Crystal record: Nb8Sn (Fmmm)

Nb8Sn was derived from Nb8Al (Fmmm) by replacing Al by Sn.

How was it computed?
r2SCAN: meta-GGA DFT (our DFT code), gave the structure
HSE06: hybrid DFT (our DFT code), relaxed for itself
PBEsol: plane-wave DFT (our DFT code), relaxed for itself
SevenNet-l3i5: machine-learned potential, relaxed for itself

Computing times, on virtual CPUs of a shared AMD EPYC server
Method | k-points | One run
r2SCAN (our DFT code) | 8×8×8 | 74 s on 1 CPU
PBEsol (our DFT code) | 8×8×8 | 70 s on 1 CPU
mBEEF (VASP) | 8×8×8 | not given
r2SCAN+D3(BJ) (our DFT code) | 8×8×8 | 54 s on 1 CPU
HSE06 (our DFT code) | 8×8×8 | 50 s on 12 CPUs
SevenNet-l3i5 | n/a | under 1 s on 1 CPU
One run is the wall time to compute the 9-atom cell from scratch, at fixed geometry with those k-points, plus any analysis of its bands, orbitals and charges, which differs between methods.

HSE06 tends to make a metal's bands too wide and its moments too large, so a GGA is often nearer to measurement. The density of states is a broadened average over interpolated bands, and can be 20% or more from the value at the Fermi level itself.

Where are the atoms?
{"space_group": "Fmmm (No. 69)", "abc_angstrom": [4.689, 9.916, 14.236], "angles": [90, 90, 90], "sites": [["Sn", "4a", 0, 0, 0], ["Nb", "8h", 0, 0.3238, 0], ["Nb", "8i", 0, 0, 0.3364], ["Nb", "16m", 0, 0.166, 0.1691]]}

What does the calculation predict?
Property | r2SCAN | HSE06 | PBEsol | SevenNet-l3i5
Formation energy (eV/atom) | −0.051 | −0.071 | −0.047 | 0.005
Volume per atom (Å³) | 18.39 | 18.19 | 17.88 | 18.68
Bulk modulus (GPa) | n/a | n/a | 178 | 165
Density of states at E_F (states/eV per atom) | 1.00 | 0.80 | 1.04 | n/a
Shear modulus (GPa) | n/a | n/a | 54 | 15
Debye temperature from elasticity (K) | n/a | n/a | 317 | 170
Highest phonon at Γ (cm⁻¹) | 221 | n/a | 215 | 193

It has no band gap in r2SCAN, and the states at the Fermi level are mainly Nb d. It has none in HSE06 either.

What is known of its stability?
At 0 K, r2SCAN finds no imaginary vibration at the zone centre.